Computed properties of C6H2Cl2N2O (P212121)

This crystal was derived from C6H2Br2N2O (P212121) by replacing Br by Cl.

Method
Our DFT code relaxed the cell in r2SCAN+D3(BJ), with our DFT code's soft PAW datasets, plane waves to 500 eV, Gaussian smearing of 0.02 eV. That geometry also served for G0W0@PBEsol (VASP).

Computing times, on virtual CPUs of a shared AMD EPYC server
Method | k-points | One run
r2SCAN+D3(BJ) (our DFT code) | 5×3×1 | 81 s on 2 CPUs
r2SCAN+D3(BJ) (VASP) | 5×3×1 | not given
r2SCAN+rVV10 (VASP) | 5×3×1 | not given
TASK (VASP) | 5×3×1 | not given
DD-r2SCANH (VASP) | 3×2×1 | not given
HSE06+D3(BJ) (VASP) | 4×3×1 | not given
G0W0@PBEsol (VASP) | 3×2×1 | not given
One run is the wall time to compute the 52-atom cell from scratch, at fixed geometry with those k-points, plus any analysis of its bands, orbitals and charges, which differs between methods. One run of DD-r2SCANH (VASP) leaves out the run for its permittivity. Semilocal runs correct the energies, forces and stresses of HSE06+D3(BJ) (VASP) for a coarse k-mesh, and a single run's time leaves them out.

The G0W0@PBEsol gap is rough, as its basis and k-mesh aren't fully converged. The formation energy's elemental references include diamond-cubic C.

Structure
data_C6H2Cl2N2O
_symmetry_space_group_name_H-M 'P212121'
_symmetry_Int_Tables_number 19
_cell_length_a 3.908
_cell_length_b 6.524
_cell_length_c 26.843
_cell_angle_alpha 90
_cell_angle_beta 90
_cell_angle_gamma 90
loop_
_atom_site_label
_atom_site_fract_x
_atom_site_fract_y
_atom_site_fract_z
H1 0.3197 0.354 0.4244
H2 0.1466 0.4284 0.3382
C1 0.2044 0.4601 0.1509
C2 0.0953 0.4136 0.1011
C3 0.0963 0.0579 0.4269
C4 0.1751 0.2395 0.4042
C5 0.0725 0.2834 0.3544
C6 0.1164 0.6493 0.1734
N1 0.3855 0.305 0.1679
N2 0.2078 0.2299 0.0891
O1 0.3852 0.1656 0.13
Cl1 0.2828 0.002 0.9864
Cl2 0.2553 0.7041 0.2323

Stability
At 0 K, rVV10 in our DFT code finds no imaginary vibration at the zone centre. In r2SCAN+D3(BJ) it is unstable against its elements.

Properties
Property | r2SCAN+D3(BJ) | G0W0@PBEsol
Band gap (eV) | 2.17 | 4.33
Formation energy (eV/atom) | 0.041 | n/a
Volume per atom (Å³) | 13.16 | n/a

In r2SCAN+D3(BJ) the gap is nearly direct; the valence edge is mainly C p and Cl p; the conduction edge is mainly N p and C p. The machine-learned potential SevenNet-l3i5+D3(BJ) has no result, as it relaxes the parent to another structure.